Relaxed structures: Ti3CrN4

In Ti3CrN4, one Ti atom in 12 (site 2 of 2) was replaced by Mn or W. All runs used one cell of 32 atoms, in which the atoms and the lattice relaxed.

Ti3CrN4 (Pmmm), spin-polarized, relaxed in r2SCAN:
{"group": "Pmmm", "cell": {"a": 2.989, "b": 4.211, "c": 5.938}, "sites": [["Cr", "1h", 0.5, 0.5, 0.5], ["N", "1b", 0.5, 0, 0], ["N", "1d", 0.5, 0, 0.5], ["N", "2r", 0, 0.5, 0.2562], ["Ti", "1f", 0.5, 0.5, 0], ["Ti", "2q", 0, 0, 0.2474]]}

Ti3CrN4 (Pmmm), spin-polarized, relaxed in r2SCAN+rVV10:
{"group": "Pmmm", "cell": {"a": 2.983, "b": 4.202, "c": 5.926}, "sites": [["Cr", "1h", 0.5, 0.5, 0.5], ["N", "1b", 0.5, 0, 0], ["N", "1d", 0.5, 0, 0.5], ["N", "2r", 0, 0.5, 0.2563], ["Ti", "1f", 0.5, 0.5, 0], ["Ti", "2q", 0, 0, 0.2476]]}

Ti3CrN4 (Pmmm), spin-polarized, relaxed in HSE06:
{"group": "Pmmm", "cell": {"a": 2.977, "b": 4.184, "c": 5.922}, "sites": [["Cr", "1h", 0.5, 0.5, 0.5], ["N", "1b", 0.5, 0, 0], ["N", "1d", 0.5, 0, 0.5], ["N", "2r", 0, 0.5, 0.2572], ["Ti", "1f", 0.5, 0.5, 0], ["Ti", "2q", 0, 0, 0.2427]]}

Mn substituting for Ti (site 2 of 2) in Ti3CrN4 (Pmmm), 1 in 12, spin-polarized, relaxed in r2SCAN:
{"group": "Fmmm", "cell": {"a": 8.421, "b": 11.9, "c": 11.963}, "sites": [["Cr", "8c", 0, 0.25, 0.25], ["Cr", "8h", 0, 0.2486, 0], ["Mn", "4b", 0, 0, 0.5], ["N", "8d", 0.25, 0, 0.25], ["N", "8e", 0.25, 0.25, 0], ["N", "8f", 0.25, 0.25, 0.25], ["N", "8g", 0.2455, 0, 0], ["N", "16m", 0, 0.1274, 0.1246], ["N", "16m", 0, 0.1296, 0.3738], ["Ti", "4a", 0, 0, 0], ["Ti", "8i", 0, 0, 0.2501], ["Ti", "32p", 0.247, 0.1245, 0.3741]]}

Mn substituting for Ti (site 2 of 2) in Ti3CrN4 (Pmmm), 1 in 12, spin-polarized, relaxed in PBEsol:
{"group": "Fmmm", "cell": {"a": 8.336, "b": 11.736, "c": 11.82}, "sites": [["Cr", "8c", 0, 0.25, 0.25], ["Cr", "8h", 0, 0.2474, 0], ["Mn", "4b", 0, 0, 0.5], ["N", "8d", 0.25, 0, 0.25], ["N", "8e", 0.25, 0.25, 0], ["N", "8f", 0.25, 0.25, 0.25], ["N", "8g", 0.2496, 0, 0.5], ["N", "16m", 0, 0.1271, 0.1252], ["N", "16m", 0, 0.1276, 0.3764], ["Ti", "4a", 0, 0, 0], ["Ti", "8i", 0, 0, 0.2505], ["Ti", "32p", 0.2463, 0.1271, 0.3753]]}

Mn substituting for Ti (site 2 of 2) in Ti3CrN4 (Pmmm), 1 in 12, spin-polarized, relaxed in r2SCAN+rVV10:
{"group": "Fmmm", "cell": {"a": 8.403, "b": 11.875, "c": 11.939}, "sites": [["Cr", "8c", 0, 0.25, 0.25], ["Cr", "8h", 0, 0.2486, 0], ["Mn", "4b", 0, 0, 0.5], ["N", "8d", 0.25, 0, 0.25], ["N", "8e", 0.25, 0.25, 0], ["N", "8f", 0.25, 0.25, 0.25], ["N", "8g", 0.2458, 0, 0], ["N", "16m", 0, 0.1274, 0.1246], ["N", "16m", 0, 0.1296, 0.3739], ["Ti", "4a", 0, 0, 0], ["Ti", "8i", 0, 0, 0.25], ["Ti", "32p", 0.247, 0.1246, 0.3742]]}

Mn substituting for Ti (site 2 of 2) in Ti3CrN4 (Pmmm), 1 in 12, spin-polarized, relaxed in HSE06:
{"group": "Fmmm", "cell": {"a": 8.378, "b": 11.877, "c": 11.935}, "sites": [["Cr", "8c", 0, 0.25, 0.25], ["Cr", "8h", 0, 0.2494, 0.5], ["Mn", "4a", 0, 0, 0], ["N", "8d", 0.25, 0, 0.25], ["N", "8e", 0.25, 0.25, 0], ["N", "8f", 0.25, 0.25, 0.25], ["N", "8g", 0.2443, 0, 0.5], ["N", "16m", 0, 0.1276, 0.3754], ["N", "16m", 0, 0.1308, 0.1273], ["Ti", "4b", 0, 0, 0.5], ["Ti", "8i", 0, 0, 0.2495], ["Ti", "32p", 0.2485, 0.1226, 0.127]]}

W substituting for Ti (site 2 of 2) in Ti3CrN4 (Pmmm), 1 in 12, spin-polarized, relaxed in r2SCAN:
{"group": "Fmmm", "cell": {"a": 8.423, "b": 11.913, "c": 11.97}, "sites": [["Cr", "8c", 0, 0.25, 0.25], ["Cr", "8h", 0, 0.2475, 0.5], ["N", "8d", 0.25, 0, 0.25], ["N", "8e", 0.25, 0.25, 0], ["N", "8f", 0.25, 0.25, 0.25], ["N", "8g", 0.2453, 0, 0.5], ["N", "16m", 0, 0.1276, 0.3747], ["N", "16m", 0, 0.1303, 0.1254], ["Ti", "4b", 0, 0, 0.5], ["Ti", "8i", 0, 0, 0.2505], ["Ti", "32p", 0.2487, 0.1234, 0.1251], ["W", "4a", 0, 0, 0]]}

W substituting for Ti (site 2 of 2) in Ti3CrN4 (Pmmm), 1 in 12, spin-polarized, relaxed in PBEsol:
{"group": "Fmmm", "cell": {"a": 8.372, "b": 11.757, "c": 11.86}, "sites": [["Cr", "8c", 0, 0.25, 0.25], ["Cr", "8h", 0, 0.2455, 0], ["N", "8d", 0.25, 0, 0.25], ["N", "8e", 0.25, 0.25, 0], ["N", "8f", 0.25, 0.25, 0.25], ["N", "8g", 0.246, 0, 0], ["N", "16m", 0, 0.1276, 0.126], ["N", "16m", 0, 0.13, 0.3745], ["Ti", "4a", 0, 0, 0], ["Ti", "8i", 0, 0, 0.2491], ["Ti", "32p", 0.2494, 0.1267, 0.3756], ["W", "4b", 0, 0, 0.5]]}

W substituting for Ti (site 2 of 2) in Ti3CrN4 (Pmmm), 1 in 12, spin-polarized, relaxed in r2SCAN+rVV10:
{"group": "Fmmm", "cell": {"a": 8.406, "b": 11.889, "c": 11.946}, "sites": [["Cr", "8c", 0, 0.25, 0.25], ["Cr", "8h", 0, 0.2475, 0.5], ["N", "8d", 0.25, 0, 0.25], ["N", "8e", 0.25, 0.25, 0], ["N", "8f", 0.25, 0.25, 0.25], ["N", "8g", 0.2453, 0, 0.5], ["N", "16m", 0, 0.1277, 0.3746], ["N", "16m", 0, 0.1304, 0.1254], ["Ti", "4b", 0, 0, 0.5], ["Ti", "8i", 0, 0, 0.2504], ["Ti", "32p", 0.2488, 0.1235, 0.1251], ["W", "4a", 0, 0, 0]]}

W substituting for Ti (site 2 of 2) in Ti3CrN4 (Pmmm), 1 in 12, spin-polarized, relaxed in HSE06:
{"group": "Fmmm", "cell": {"a": 8.369, "b": 11.873, "c": 11.941}, "sites": [["Cr", "8c", 0, 0.25, 0.25], ["Cr", "8h", 0, 0.2469, 0.5], ["N", "8d", 0.25, 0, 0.25], ["N", "8e", 0.25, 0.25, 0], ["N", "8f", 0.25, 0.25, 0.25], ["N", "8g", 0.2433, 0, 0.5], ["N", "16m", 0, 0.1292, 0.3745], ["N", "16m", 0, 0.1309, 0.1261], ["Ti", "4b", 0, 0, 0.5], ["Ti", "8i", 0, 0, 0.2534], ["Ti", "32p", 0.2472, 0.1214, 0.1259], ["W", "4a", 0, 0, 0]]}
